Relaxed structures: Hf2GeN

Films of Hf2GeN with (11-20) faces were cut to different thicknesses. Each has the bulk's composition, and bare surfaces. Indices refer to the conventional cell of the ordered crystal (P63/mmc). The in-plane lattice was held at the bulk's, and all atoms relaxed.

The (11-20) surface of Hf2GeN (P63/mmc), 4.8 Å film, relaxed in r2SCAN:
24
Lattice="13.3165 0 0 0 5.6193 0 0 0 16.2108" pbc="T T F"
Hf 1.063 1.036 6.53
Hf 5.595 1.036 6.53
Hf 7.721 4.583 6.53
Hf 12.254 4.583 6.53
N 0 2.81 6.589
N 6.658 2.81 6.589
Ge 9.987 0.522 6.693
Ge 3.329 5.097 6.693
N 0 0 8.105
N 6.658 0 8.105
Ge 3.329 1.84 8.105
Hf 8.007 1.921 8.105
Hf 11.968 1.921 8.105
Hf 1.349 3.698 8.105
Hf 5.31 3.698 8.105
Ge 9.987 3.779 8.105
Ge 9.987 0.522 9.518
Ge 3.329 5.097 9.518
N 0 2.81 9.622
N 6.658 2.81 9.622
Hf 1.063 1.036 9.68
Hf 5.595 1.036 9.68
Hf 7.721 4.583 9.68
Hf 12.254 4.583 9.68

The (11-20) surface of Hf2GeN (P63/mmc), 4.8 Å film, relaxed in PBEsol:
24
Lattice="13.3805 0 0 0 5.5547 0 0 0 16.2108" pbc="T T F"
Hf 1.08 1.025 6.557
Hf 5.61 1.025 6.557
N 0 2.777 6.581
N 6.69 2.777 6.581
Hf 7.77 4.53 6.557
Hf 12.301 4.53 6.557
Ge 10.035 0.542 6.718
Ge 3.345 5.013 6.718
N 0 0 8.105
N 6.69 0 8.105
Ge 3.345 1.845 8.105
Hf 8.013 1.877 8.105
Hf 12.057 1.877 8.105
Hf 1.323 3.678 8.105
Hf 5.367 3.678 8.105
Ge 10.035 3.709 8.105
Ge 10.035 0.542 9.493
Ge 3.345 5.013 9.493
N 0 2.777 9.63
N 6.69 2.777 9.63
Hf 1.08 1.025 9.654
Hf 5.61 1.025 9.654
Hf 7.77 4.53 9.654
Hf 12.301 4.53 9.654

The (11-20) surface of Hf2GeN (P63/mmc), 6.4 Å film, relaxed in r2SCAN:
32
Lattice="13.3165 0 0 0 5.6193 0 0 0 17.8162" pbc="T T F"
Ge 9.987 0.505 6.387
Ge 3.329 5.114 6.387
Hf 1.102 1.043 6.485
Hf 5.557 1.043 6.485
Hf 7.76 4.576 6.485
Hf 12.215 4.576 6.485
N 0 2.81 6.63
N 6.658 2.81 6.63
Ge 3.329 1.812 7.862
Ge 9.987 3.808 7.862
N 0 0 8.089
N 6.658 0 8.089
Hf 7.995 1.84 8.068
Hf 11.98 1.84 8.068
Hf 1.336 3.779 8.068
Hf 5.322 3.779 8.068
Hf 1.336 0.969 9.748
Hf 5.322 0.969 9.748
N 0 2.81 9.728
N 6.658 2.81 9.728
Hf 7.995 4.65 9.748
Hf 11.98 4.65 9.748
Ge 9.987 0.998 9.954
Ge 3.329 4.621 9.954
N 0 0 11.186
N 6.658 0 11.186
Hf 7.76 1.767 11.332
Hf 12.215 1.767 11.332
Hf 1.102 3.853 11.332
Hf 5.557 3.853 11.332
Ge 3.329 2.304 11.429
Ge 9.987 3.315 11.429

The (11-20) surface of Hf2GeN (P63/mmc), 6.4 Å film, relaxed in PBEsol:
32
Lattice="13.3805 0 0 0 5.5547 0 0 0 17.8162" pbc="T T F"
Ge 10.035 0.547 6.488
Hf 1.117 1.031 6.524
Hf 5.573 1.031 6.524
Hf 7.807 4.524 6.524
Hf 12.263 4.524 6.524
Ge 3.345 5.008 6.488
N 0 2.777 6.62
N 6.69 2.777 6.62
Ge 3.345 1.839 7.867
Ge 10.035 3.716 7.867
N 0 0 8.093
N 6.69 0 8.093
Hf 7.994 1.825 8.093
Hf 12.077 1.825 8.093
Hf 1.304 3.73 8.093
Hf 5.386 3.73 8.093
Hf 1.304 0.952 9.724
Hf 5.386 0.952 9.724
N 0 2.777 9.724
N 6.69 2.777 9.724
Hf 7.994 4.602 9.724
Hf 12.077 4.602 9.724
Ge 10.035 0.938 9.949
Ge 3.345 4.616 9.949
N 0 0 11.196
N 6.69 0 11.196
Hf 7.807 1.747 11.292
Hf 12.263 1.747 11.292
Ge 3.345 2.23 11.329
Ge 10.035 3.324 11.329
Hf 1.117 3.808 11.292
Hf 5.573 3.808 11.292

The (11-20) surface of Hf2GeN (P63/mmc), 8.0 Å film, relaxed in r2SCAN:
40
Lattice="13.3165 0 0 0 5.6193 0 0 0 19.4216" pbc="T T F"
Hf 1.092 1.041 6.516
Hf 5.567 1.041 6.516
Hf 7.75 4.578 6.516
Hf 12.225 4.578 6.516
Ge 9.987 0.522 6.643
N 0 2.81 6.593
N 6.658 2.81 6.593
Ge 3.329 5.097 6.643
Ge 3.329 1.859 7.934
Ge 9.987 3.761 7.934
N 0 0 8.07
N 6.658 0 8.07
Hf 7.974 1.878 8.078
Hf 12.001 1.878 8.078
Hf 1.316 3.741 8.078
Hf 5.343 3.741 8.078
Ge 9.987 0.884 9.711
Hf 1.225 0.959 9.711
Hf 5.434 0.959 9.711
N 0 2.81 9.711
N 6.658 2.81 9.711
Ge 3.329 4.735 9.711
Hf 7.883 4.66 9.711
Hf 12.092 4.66 9.711
Hf 7.974 1.878 11.343
Hf 12.001 1.878 11.343
Hf 1.316 3.741 11.343
Hf 5.343 3.741 11.343
N 0 0 11.351
N 6.658 0 11.351
Ge 3.329 1.859 11.488
Ge 9.987 3.761 11.488
Ge 9.987 0.522 12.779
N 0 2.81 12.829
N 6.658 2.81 12.829
Ge 3.329 5.097 12.779
Hf 1.092 1.041 12.906
Hf 5.567 1.041 12.906
Hf 7.75 4.578 12.906
Hf 12.225 4.578 12.906

The (11-20) surface of Hf2GeN (P63/mmc), 8.0 Å film, relaxed in PBEsol:
40
Lattice="13.3805 0 0 0 5.5547 0 0 0 19.4216" pbc="T T F"
Hf 1.11 1.028 6.556
Hf 5.58 1.028 6.556
N 0 2.777 6.601
N 6.69 2.777 6.601
Hf 7.801 4.527 6.556
Hf 12.27 4.527 6.556
Ge 10.035 0.565 6.677
Ge 3.345 4.99 6.677
Ge 3.345 1.843 7.961
Ge 10.035 3.712 7.961
N 0 0 8.089
N 6.69 0 8.089
Hf 7.988 1.849 8.092
Hf 12.083 1.849 8.092
Hf 1.297 3.706 8.092
Hf 5.393 3.706 8.092
Ge 10.035 0.837 9.711
Hf 1.216 0.95 9.711
Hf 5.475 0.95 9.711
N 0 2.777 9.711
N 6.69 2.777 9.711
Hf 7.906 4.605 9.711
Hf 12.165 4.605 9.711
Ge 3.345 4.717 9.711
N 0 0 11.333
N 6.69 0 11.333
Hf 7.988 1.849 11.329
Hf 12.083 1.849 11.329
Hf 1.297 3.706 11.329
Hf 5.393 3.706 11.329
Ge 3.345 1.843 11.461
Ge 10.035 3.712 11.461
Ge 10.035 0.565 12.745
Ge 3.345 4.99 12.745
N 0 2.777 12.821
N 6.69 2.777 12.821
Hf 1.11 1.028 12.866
Hf 5.58 1.028 12.866
Hf 7.801 4.527 12.866
Hf 12.27 4.527 12.866
